Relaxed structures: MoSSe

Biaxial strain was applied to MoSSe in the (0001) plane. Positive strain is tensile. The atoms and the rest of the lattice relaxed, so that the only stress is the imposed one.

MoSSe (P3m1), -0.5% biaxial strain in the (0001) plane, relaxed in PBE+D3(BJ) (VASP):
{"group": "P3m1", "cell": {"a": 3.195, "c": 24.828}, "sites": [["Mo", "1a", 0, 0, 0.124], ["Mo", "1a", 0, 0, 0.6234], ["Mo", "1b", "1/3", "2/3", 0.3734], ["Mo", "1b", "1/3", "2/3", 0.8742], ["S", "1a", 0, 0, 0.3115], ["S", "1a", 0, 0, 0.8118], ["S", "1a", 0, 0, 0.9367], ["S", "1b", "1/3", "2/3", 0.5615], ["Se", "1a", 0, 0, 0.4426], ["Se", "1b", "1/3", "2/3", 0.0553], ["Se", "1b", "1/3", "2/3", 0.1928], ["Se", "1b", "1/3", "2/3", 0.6926]]}

MoSSe (P3m1), +0.5% biaxial strain in the (0001) plane, relaxed in PBE+D3(BJ) (VASP):
{"group": "P3m1", "cell": {"a": 3.227, "c": 24.737}, "sites": [["Mo", "1a", 0, 0, 0.124], ["Mo", "1a", 0, 0, 0.6234], ["Mo", "1b", "1/3", "2/3", 0.3734], ["Mo", "1b", "1/3", "2/3", 0.8742], ["S", "1a", 0, 0, 0.3117], ["S", "1a", 0, 0, 0.812], ["S", "1a", 0, 0, 0.9366], ["S", "1b", "1/3", "2/3", 0.5618], ["Se", "1a", 0, 0, 0.4424], ["Se", "1b", "1/3", "2/3", 0.0556], ["Se", "1b", "1/3", "2/3", 0.1926], ["Se", "1b", "1/3", "2/3", 0.6924]]}

MoSSe (P3m1), +1% biaxial strain in the (0001) plane, relaxed in PBE+D3(BJ) (VASP):
{"group": "P3m1", "cell": {"a": 3.243, "c": 24.693}, "sites": [["Mo", "1a", 0, 0, 0.124], ["Mo", "1a", 0, 0, 0.6234], ["Mo", "1b", "1/3", "2/3", 0.3734], ["Mo", "1b", "1/3", "2/3", 0.8742], ["S", "1a", 0, 0, 0.3118], ["S", "1a", 0, 0, 0.8121], ["S", "1a", 0, 0, 0.9365], ["S", "1b", "1/3", "2/3", 0.5619], ["Se", "1a", 0, 0, 0.4422], ["Se", "1b", "1/3", "2/3", 0.0557], ["Se", "1b", "1/3", "2/3", 0.1925], ["Se", "1b", "1/3", "2/3", 0.6923]]}

MoSSe (P3m1), +1% biaxial strain in the (0001) plane, other dimensions held, relaxed in PBE+D3(BJ) (VASP):
{"group": "P3m1", "cell": {"a": 3.243, "c": 24.782}, "sites": [["Mo", "1a", 0, 0, 0.124], ["Mo", "1a", 0, 0, 0.6234], ["Mo", "1b", "1/3", "2/3", 0.3733], ["Mo", "1b", "1/3", "2/3", 0.8743], ["S", "1a", 0, 0, 0.312], ["S", "1a", 0, 0, 0.8124], ["S", "1a", 0, 0, 0.9363], ["S", "1b", "1/3", "2/3", 0.562], ["Se", "1a", 0, 0, 0.442], ["Se", "1b", "1/3", "2/3", 0.056], ["Se", "1b", "1/3", "2/3", 0.1923], ["Se", "1b", "1/3", "2/3", 0.692]]}
